Relaxed structures: YTlGeBr6

The outermost plane of Br on both faces of a (11-20) film of YTlGeBr6 was replaced by Cl or I. The film has 36 atoms in its cell. They relaxed, at the in-plane lattice that an earlier step gave it.

A (11-20) film of YTlGeBr6, about 14 Å thick (on the ordered crystal's own axes), relaxed in PBEsol:
36
Lattice="6.9935 0 0 0 12.4352 0 0 0 26.4171" pbc="T T F"
Br 2.613 3.92 6.437
Br 1.933 8.648 6.597
Br 2.032 0.02 6.957
Tl 0.551 6.096 7.711
Ge 3.411 10.284 7.743
Y 3.488 2.058 8.121
Br 5.459 0.213 8.343
Br 5.184 8.291 9.05
Br 5.229 3.874 9.368
Br 2.144 10.257 10.009
Br 1.98 2.235 10.336
Br 1.989 6.191 10.477
Tl 6.765 0.049 11.21
Y 3.664 8.245 11.297
Ge 3.661 4.162 11.574
Br 5.138 6.238 12.531
Br 5.126 10.153 12.659
Br 5.13 2.33 12.957
Br 1.864 8.547 13.46
Br 1.867 3.935 13.758
Br 1.856 0.02 13.886
Ge 3.332 10.38 14.843
Y 3.329 2.028 15.121
Tl 0.228 6.266 15.207
Br 5.005 12.409 15.941
Br 5.014 8.452 16.081
Br 4.85 4.04 16.408
Br 1.765 10.091 17.049
Br 1.809 2.073 17.367
Br 1.534 6.43 18.074
Y 3.506 8.276 18.296
Ge 3.582 4.066 18.674
Tl 6.442 12.313 18.706
Br 4.962 6.237 19.46
Br 5.06 2.431 19.82
Br 4.381 10.137 19.98

A (11-20) film of YTlGeBr6, about 14 Å thick (on the ordered crystal's own axes), relaxed in r2SCAN:
36
Lattice="6.9935 0 0 0 12.4352 0 0 0 26.4171" pbc="T T F"
Br 2.759 3.958 6.284
Br 1.727 8.74 6.469
Br 2.101 0.03 6.731
Ge 3.338 10.278 7.499
Tl 0.408 6.03 7.628
Y 3.578 2.08 7.988
Br 5.577 0.25 8.099
Br 5.313 8.24 9.063
Br 5.305 3.851 9.367
Br 2.226 10.319 9.874
Br 2.022 2.15 10.196
Br 1.978 6.214 10.377
Tl 6.723 0.037 11.069
Y 3.677 8.247 11.229
Ge 3.682 4.143 11.594
Br 5.092 6.211 12.576
Br 5.153 10.123 12.675
Br 5.15 2.362 13.002
Br 1.843 8.579 13.415
Br 1.841 3.906 13.742
Br 1.901 12.429 13.841
Ge 3.311 10.36 14.824
Y 3.316 2.03 15.188
Tl 0.271 6.254 15.349
Br 5.016 12.432 16.04
Br 4.972 8.368 16.221
Br 4.768 4.101 16.543
Br 1.689 10.069 17.05
Br 1.681 2.023 17.355
Br 1.417 6.468 18.318
Y 3.415 8.297 18.429
Tl 6.585 12.248 18.789
Ge 3.656 4.06 18.918
Br 4.892 6.247 19.686
Br 5.267 2.523 19.949
Br 4.235 10.176 20.133

A (11-20) film of YTlGeBr6, about 14 Å thick (on the ordered crystal's own axes), with Cl for the outermost Br, relaxed in PBEsol:
36
Lattice="6.9935 0 0 0 12.4352 0 0 0 26.5324" pbc="T T F"
Cl 2.328 3.803 6.629
Cl 1.718 8.708 6.958
Br 1.784 12.41 7.1
Ge 3.213 10.252 7.824
Tl 0.447 6.106 7.85
Y 3.245 2.07 8.17
Br 5.239 0.238 8.39
Br 5.07 8.25 9.08
Br 5.027 3.92 9.326
Br 2.139 10.303 10.182
Br 1.798 2.31 10.419
Br 1.884 6.241 10.608
Tl 6.674 0.034 11.18
Y 3.651 8.235 11.393
Ge 3.575 4.183 11.614
Br 5.112 6.202 12.588
Br 5.178 10.115 12.711
Br 5.069 2.318 12.917
Br 1.925 8.536 13.615
Br 1.815 3.897 13.822
Br 1.881 12.419 13.945
Ge 3.419 10.401 14.918
Y 3.343 2.017 15.139
Tl 0.319 6.252 15.353
Br 5.109 0.024 15.924
Br 5.195 8.528 16.114
Br 4.855 4.086 16.35
Br 1.966 10.137 17.207
Br 1.923 2.033 17.453
Br 1.755 6.455 18.142
Y 3.748 8.288 18.362
Ge 3.781 4.035 18.708
Tl 6.547 12.323 18.682
Br 5.21 6.192 19.433
Cl 5.275 2.491 19.574
Cl 4.665 10.021 19.904

A (11-20) film of YTlGeBr6, about 14 Å thick (on the ordered crystal's own axes), with Cl for the outermost Br, relaxed in r2SCAN:
36
Lattice="6.9935 0 0 0 12.4352 0 0 0 26.5324" pbc="T T F"
Cl 2.635 3.86 6.504
Br 2.034 0.002 6.821
Cl 1.715 8.803 6.779
Ge 3.29 10.25 7.583
Tl 0.453 6.062 7.709
Y 3.499 2.085 8.046
Br 5.527 0.279 8.13
Br 5.301 8.217 9.126
Br 5.252 3.883 9.373
Br 2.281 10.363 9.998
Br 1.995 2.155 10.291
Br 1.957 6.242 10.465
Tl 6.691 0.016 11.082
Y 3.697 8.244 11.319
Ge 3.674 4.145 11.638
Br 5.104 6.197 12.647
Br 5.18 10.113 12.76
Br 5.13 2.348 13.022
Br 1.863 8.565 13.51
Br 1.814 3.895 13.772
Br 1.89 12.415 13.886
Ge 3.32 10.363 14.895
Y 3.297 2.027 15.213
Tl 0.302 6.234 15.451
Br 5.036 0.025 16.068
Br 4.999 8.372 16.242
Br 4.712 4.145 16.534
Br 1.741 10.101 17.159
Br 1.693 1.999 17.406
Br 1.467 6.497 18.402
Y 3.494 8.303 18.487
Tl 6.54 12.279 18.823
Ge 3.704 4.032 18.95
Br 4.959 6.219 19.711
Cl 5.278 2.585 19.753
Cl 4.359 10.078 20.029

A (11-20) film of YTlGeBr6, about 14 Å thick (on the ordered crystal's own axes), with I for the outermost Br, relaxed in PBEsol:
36
Lattice="6.9935 0 0 0 12.4352 0 0 0 26.5324" pbc="T T F"
I 2.761 4.063 6.29
I 1.866 8.593 6.408
Br 2.076 0.059 7.001
Tl 0.409 6.018 7.786
Ge 3.427 10.315 7.79
Y 3.572 2.043 8.19
Br 5.509 0.172 8.395
Br 5.202 8.338 9.099
Br 5.302 3.806 9.503
Br 2.119 10.245 10.035
Br 2.012 2.226 10.372
Br 2.029 6.17 10.486
Tl 6.78 0.066 11.291
Y 3.658 8.248 11.326
Ge 3.664 4.157 11.654
Br 5.134 6.25 12.582
Br 5.12 10.156 12.702
Br 5.142 2.338 13.055
Br 1.851 8.555 13.477
Br 1.873 3.939 13.83
Br 1.86 0.032 13.95
Ge 3.329 10.375 14.878
Y 3.336 2.03 15.206
Tl 0.213 6.284 15.241
Br 4.965 12.388 16.046
Br 4.981 8.444 16.161
Br 4.875 4.028 16.497
Br 1.691 10.024 17.029
Br 1.791 2.12 17.433
Br 1.485 6.389 18.138
Y 3.422 8.261 18.342
Ge 3.566 4.098 18.743
Tl 6.585 12.236 18.747
Br 4.918 6.276 19.531
I 5.128 2.376 20.124
I 4.233 10.28 20.242

A (11-20) film of YTlGeBr6, about 14 Å thick (on the ordered crystal's own axes), with I for the outermost Br, relaxed in r2SCAN:
36
Lattice="6.9935 0 0 0 12.4352 0 0 0 26.5324" pbc="T T F"
I 1.629 8.757 6.206
I 3.319 4.245 6.323
Br 2.344 0.16 6.734
Ge 3.414 10.304 7.476
Tl 0.368 5.934 7.655
Y 3.912 2.039 8.121
Br 5.814 0.124 8.153
Br 5.349 8.222 9.032
Br 5.632 3.641 9.693
Br 2.236 10.304 9.802
Br 2.318 1.991 10.309
Br 2.079 6.142 10.351
Tl 6.751 0.18 11.198
Y 3.69 8.245 11.173
Ge 3.788 4.102 11.749
Br 5.111 6.274 12.626
Br 5.087 10.169 12.669
Br 5.226 2.43 13.264
Br 1.767 8.648 13.269
Br 1.883 0.057 13.907
Br 1.907 3.952 13.864
Ge 3.205 10.32 14.784
Tl 0.242 6.397 15.335
Y 3.304 2.027 15.36
Br 4.676 8.208 16.224
Br 4.914 12.36 16.181
Br 4.758 4.086 16.731
Br 1.361 9.858 16.839
Br 1.645 2.005 17.5
Br 1.179 6.341 18.38
Y 3.082 8.256 18.412
Tl 6.626 12.151 18.878
Ge 3.58 4.087 19.057
Br 4.65 6.377 19.799
I 3.675 10.463 20.209
I 5.365 2.539 20.326
